Crystal record: BaNi2Sb2O8 (R3)

This crystal was derived from BaNi2P2O8 (R-3) by replacing P by Sb.

Structure relaxed by PBEsol in the program VASP. Also run on that structure: TPSS (VASP). Relaxed separately: the machine-learned potential CHGNet 0.3.0.

Computing times, on virtual CPUs of a shared server
Method | k-points | One run
PBEsol (VASP) | 6×6×6 | 3.9 min on 6 CPUs
TPSS (VASP) | 6×6×6 | 10 min on 12 CPUs
CHGNet 0.3.0 | n/a | under 1 s on 1 CPU
One run is the wall time to compute the 13-atom cell from scratch, at fixed geometry with those k-points, plus any analysis of its bands, orbitals and charges, which differs between methods.

To within 0.02 Å, the relaxed crystal has the higher symmetry R-3. In a test of crystals so near a higher symmetry, about one in twenty had stopped over 1 meV per atom short of its minimum. Spin-orbit coupling is left out of the properties listed below, though the crystal holds Sb. Bulk BaNi2Sb2O8 was computed with one antiparallel order, which can lower its symmetry. At its relaxed geometry under PBEsol, the parallel order ends about 15 meV per magnetic atom higher, and no other order was tried.

data_BaNi2Sb2O8
_symmetry_space_group_name_H-M 'R3'
_symmetry_Int_Tables_number 146
_cell_length_a 5.109
_cell_length_b 5.109
_cell_length_c 24.065
_cell_angle_alpha 90
_cell_angle_beta 90
_cell_angle_gamma 120
loop_
_atom_site_label
_atom_site_fract_x
_atom_site_fract_y
_atom_site_fract_z
O1 0 0 0.6506
O2 0 0 0.3493
O3 0.3251 0.0237 0.1184
O4 0.3416 0.3093 0.2151
Sb1 0 0 0.5725
Sb2 0 0 0.4273
Ni1 0 0 0.8317
Ni2 0 0 0.1683
Ba1 0 0 0.9998

Ni has 6 O at 2.00 to 2.01 Å; Sb has 4 O at 1.88 to 1.94 Å.

Property | Method and value
Band gap (eV) | PBEsol gives 0.22, TPSS gives 0.48
Formation energy (eV/atom) | PBEsol gives −1.373
Volume per atom (Å³) | PBEsol gives 13.95, CHGNet 0.3.0 gives 15.05
Bulk modulus (GPa) | CHGNet 0.3.0 gives 27
Harmonic-mean electron mass (m_e) | TPSS gives 0.367

At 0 K, CHGNet 0.3.0 finds a vibration that is very soft or unstable.